Relaxed structures: In2Al3Sb5

Films of In2Al3Sb5 with (100) faces were cut to different thicknesses. Each has the bulk's composition, and bare surfaces. Indices refer to the conventional cell of the ordered crystal (I-4m2). On the cubic axes of the simpler crystal in which Al and In aren't told apart, (100) is of the type {110}. The in-plane lattice was held at the bulk's, and all atoms relaxed.

The (100) surface of In2Al3Sb5 (I-4m2), 4.5 Å film, relaxed in HSE06:
20
Lattice="4.4651 0 0 0 31.5847 0 0 0 15.2284" pbc="T T F"
Sb 0 1.693 5.891
Sb 0 8.248 6.055
Sb 0 26.815 6.164
Sb 0 14.599 6.431
Sb 0 20.932 6.532
In 2.233 2.921 7.029
Al 2.233 9.188 7.202
In 2.233 28.089 7.25
Al 0 6.177 7.64
Al 2.233 15.574 7.55
Al 2.233 21.969 7.588
Al 0 31.366 7.678
In 0 12.296 7.978
Al 0 24.98 8.026
In 0 18.713 8.2
Sb 2.233 5.139 8.697
Sb 2.233 30.392 8.797
Sb 2.233 11.022 9.065
Sb 2.233 24.04 9.173
Sb 2.233 17.486 9.337

The (100) surface of In2Al3Sb5 (I-4m2), 4.5 Å film, relaxed in PBEsol:
20
Lattice="4.4568 0 0 0 31.4259 0 0 0 15.2284" pbc="T T F"
Sb 0 8.259 5.793
Sb 0 1.901 6.119
Sb 0 26.357 6.068
Sb 0 21.161 6.464
Sb 0 14.335 6.686
Al 2.228 9.009 7.108
In 2.228 27.677 7.103
In 2.228 3.106 7.262
Al 0 6.335 7.552
Al 0 31.133 7.559
Al 2.228 15.42 7.669
Al 2.228 22.048 7.677
In 0 18.819 7.966
In 0 11.964 8.125
Al 0 24.722 8.12
Sb 2.228 30.048 8.543
Sb 2.228 5.448 8.765
Sb 2.228 17.614 9.109
Sb 2.228 10.644 9.16
Sb 2.228 23.972 9.436

The (100) surface of In2Al3Sb5 (I-4m2), 4.5 Å film, relaxed in r2SCAN:
20
Lattice="4.4713 0 0 0 31.6221 0 0 0 15.2284" pbc="T T F"
Sb 0 1.694 5.89
Sb 0 8.257 6.057
Sb 0 26.849 6.172
Sb 0 14.624 6.432
Sb 0 20.955 6.536
In 2.236 2.918 7.031
Al 2.236 9.202 7.194
In 2.236 28.122 7.262
Al 0 6.18 7.637
Al 2.236 15.593 7.552
Al 2.236 21.991 7.592
Al 0 31.404 7.676
In 0 12.311 7.967
Al 0 25.013 8.035
In 0 18.729 8.197
Sb 2.236 5.144 8.692
Sb 2.236 30.435 8.796
Sb 2.236 11.038 9.056
Sb 2.236 24.068 9.172
Sb 2.236 17.505 9.339

The (100) surface of In2Al3Sb5 (I-4m2), 6.7 Å film, relaxed in HSE06:
30
Lattice="4.4651 0 0 0 31.5847 0 0 0 17.4568" pbc="T T F"
Sb 0 14.319 6.18
Sb 0 20.642 6.182
Sb 0 1.425 6.268
Sb 0 7.915 6.307
Sb 0 26.588 6.267
In 2.233 2.95 6.928
Al 2.233 15.578 6.941
Al 2.233 21.898 6.948
In 2.233 28.112 6.932
Al 2.233 9.204 7
Al 0 0.28 8.728
Sb 2.233 5.138 8.728
Al 0 6.693 8.728
Sb 2.233 11.226 8.728
In 0 12.992 8.728
Sb 2.233 17.546 8.728
In 0 19.312 8.728
Sb 2.233 23.881 8.728
Al 0 25.448 8.728
Sb 2.233 30.304 8.728
In 2.233 2.95 10.528
Al 2.233 9.204 10.457
Al 2.233 15.578 10.516
Al 2.233 21.898 10.509
In 2.233 28.112 10.525
Sb 0 7.915 11.15
Sb 0 1.425 11.189
Sb 0 26.588 11.189
Sb 0 14.319 11.277
Sb 0 20.642 11.275

The (100) surface of In2Al3Sb5 (I-4m2), 6.7 Å film, relaxed in PBEsol:
30
Lattice="4.4568 0 0 0 31.4259 0 0 0 17.4568" pbc="T T F"
Sb 0 14.235 6.176
Sb 0 20.529 6.177
Sb 0 1.408 6.261
Sb 0 7.861 6.297
Sb 0 26.45 6.259
In 2.228 2.921 6.956
Al 2.228 9.14 7.028
Al 2.228 15.487 6.966
Al 2.228 21.777 6.973
In 2.228 27.961 6.958
Al 0 0.304 8.728
Sb 2.228 5.124 8.728
Al 0 6.683 8.728
Sb 2.228 11.186 8.728
In 0 12.954 8.728
Sb 2.228 17.478 8.728
In 0 19.248 8.728
Sb 2.228 23.783 8.728
Al 0 25.353 8.728
Sb 2.228 30.166 8.728
Al 2.228 9.14 10.429
In 2.228 2.921 10.501
Al 2.228 15.487 10.49
Al 2.228 21.777 10.484
In 2.228 27.961 10.499
Sb 0 1.408 11.196
Sb 0 7.861 11.16
Sb 0 26.45 11.197
Sb 0 14.235 11.281
Sb 0 20.529 11.28

The (100) surface of In2Al3Sb5 (I-4m2), 6.7 Å film, relaxed in r2SCAN:
30
Lattice="4.4713 0 0 0 31.6221 0 0 0 17.4568" pbc="T T F"
Sb 0 14.341 6.174
Sb 0 20.664 6.174
Sb 0 1.425 6.264
Sb 0 7.932 6.303
Sb 0 26.613 6.265
In 2.236 2.951 6.929
Al 2.236 15.6 6.932
Al 2.236 21.92 6.937
In 2.236 28.138 6.934
Al 2.236 9.222 6.992
Al 0 0.281 8.728
Sb 2.236 5.148 8.728
Al 0 6.705 8.728
Sb 2.236 11.242 8.728
In 0 13.015 8.728
Sb 2.236 17.565 8.728
In 0 19.34 8.728
Sb 2.236 23.898 8.728
Al 0 25.47 8.728
Sb 2.236 30.34 8.728
In 2.236 2.951 10.527
Al 2.236 9.222 10.465
Al 2.236 15.6 10.524
Al 2.236 21.92 10.52
In 2.236 28.138 10.522
Sb 0 1.425 11.193
Sb 0 7.932 11.154
Sb 0 26.613 11.191
Sb 0 14.341 11.283
Sb 0 20.664 11.283

The (100) surface of In2Al3Sb5 (I-4m2), 8.9 Å film, relaxed in HSE06:
40
Lattice="4.4651 0 0 0 31.5847 0 0 0 19.6852" pbc="T T F"
Sb 0 1.42 6.002
Sb 0 8.042 6.172
Sb 0 26.446 6.238
Sb 0 14.416 6.286
Sb 0 20.594 6.347
In 2.233 2.861 6.84
In 2.233 27.926 7.005
Al 2.233 9.214 7.058
Al 2.233 15.565 7.218
Al 2.233 21.793 7.215
Al 0 0.15 8.355
Al 0 6.587 8.421
Sb 2.233 5.071 8.549
Sb 2.233 30.227 8.595
In 0 12.872 8.675
Al 0 25.309 8.659
In 0 19.172 8.81
Sb 2.233 11.144 8.858
Sb 2.233 23.795 8.951
Sb 2.233 17.45 9.076
Sb 0 1.658 10.61
Sb 0 8.002 10.734
Sb 0 26.937 10.827
In 2.233 3.379 10.875
Al 2.233 9.517 11.026
In 2.233 28.664 11.01
Sb 0 14.434 11.09
Sb 0 20.864 11.136
Al 2.233 15.942 11.33
Al 2.233 22.38 11.265
Al 0 6.001 12.47
Al 0 31.358 12.468
Al 0 25.006 12.627
In 0 12.134 12.68
In 0 18.653 12.845
Sb 2.233 4.802 13.338
Sb 2.233 10.653 13.447
Sb 2.233 30.209 13.399
Sb 2.233 23.835 13.513
Sb 2.233 17.212 13.683

The (100) surface of In2Al3Sb5 (I-4m2), 8.9 Å film, relaxed in PBEsol:
40
Lattice="4.4568 0 0 0 31.4259 0 0 0 19.6852" pbc="T T F"
Sb 0 1.416 5.995
Sb 0 8.002 6.156
Sb 0 26.309 6.239
Sb 0 14.334 6.284
Sb 0 20.475 6.35
In 2.228 2.832 6.878
In 2.228 27.769 7.049
Al 2.228 9.15 7.086
Al 2.228 15.469 7.245
Al 2.228 21.66 7.249
Al 0 0.163 8.349
Al 0 6.57 8.411
Sb 2.228 5.059 8.554
Sb 2.228 30.086 8.603
In 0 12.821 8.68
Al 0 25.191 8.661
In 0 19.085 8.819
Sb 2.228 11.1 8.865
Sb 2.228 23.682 8.963
Sb 2.228 17.371 9.087
Sb 0 1.658 10.599
Sb 0 7.969 10.722
Sb 0 26.813 10.82
In 2.228 3.372 10.866
Al 2.228 9.478 11.024
In 2.228 28.534 11.005
Sb 0 14.373 11.082
Sb 0 20.772 11.131
Al 2.228 15.876 11.336
Al 2.228 22.283 11.274
Al 0 5.947 12.436
Al 0 31.182 12.44
In 0 12.056 12.637
Al 0 24.863 12.6
In 0 18.545 12.808
Sb 2.228 4.762 13.335
Sb 2.228 10.596 13.447
Sb 2.228 30.047 13.401
Sb 2.228 23.715 13.53
Sb 2.228 17.129 13.691

The (100) surface of In2Al3Sb5 (I-4m2), 8.9 Å film, relaxed in r2SCAN:
40
Lattice="4.4713 0 0 0 31.6221 0 0 0 19.6852" pbc="T T F"
Sb 0 1.418 5.997
Sb 0 8.057 6.167
Sb 0 26.469 6.238
Sb 0 14.433 6.286
Sb 0 20.613 6.345
In 2.236 2.861 6.833
Al 2.236 9.235 7.04
In 2.236 27.953 7
Al 2.236 15.587 7.207
Al 2.236 21.816 7.203
Al 0 0.152 8.355
Al 0 6.598 8.419
Sb 2.236 5.081 8.537
Sb 2.236 30.264 8.584
In 0 12.891 8.683
Al 0 25.336 8.664
In 0 19.198 8.818
Sb 2.236 11.157 8.85
Sb 2.236 23.818 8.943
Sb 2.236 17.47 9.07
Sb 0 1.659 10.615
Sb 0 8.007 10.742
Sb 0 26.968 10.835
In 2.236 3.387 10.867
Al 2.236 9.525 11.021
In 2.236 28.702 11.003
Sb 0 14.453 11.102
Sb 0 20.892 11.148
Al 2.236 15.963 11.33
Al 2.236 22.409 11.267
Al 0 6.005 12.483
Al 0 31.398 12.478
Al 0 25.046 12.645
In 0 12.142 12.685
In 0 18.672 12.852
Sb 2.236 4.802 13.34
Sb 2.236 10.658 13.447
Sb 2.236 30.244 13.4
Sb 2.236 23.868 13.518
Sb 2.236 17.23 13.689
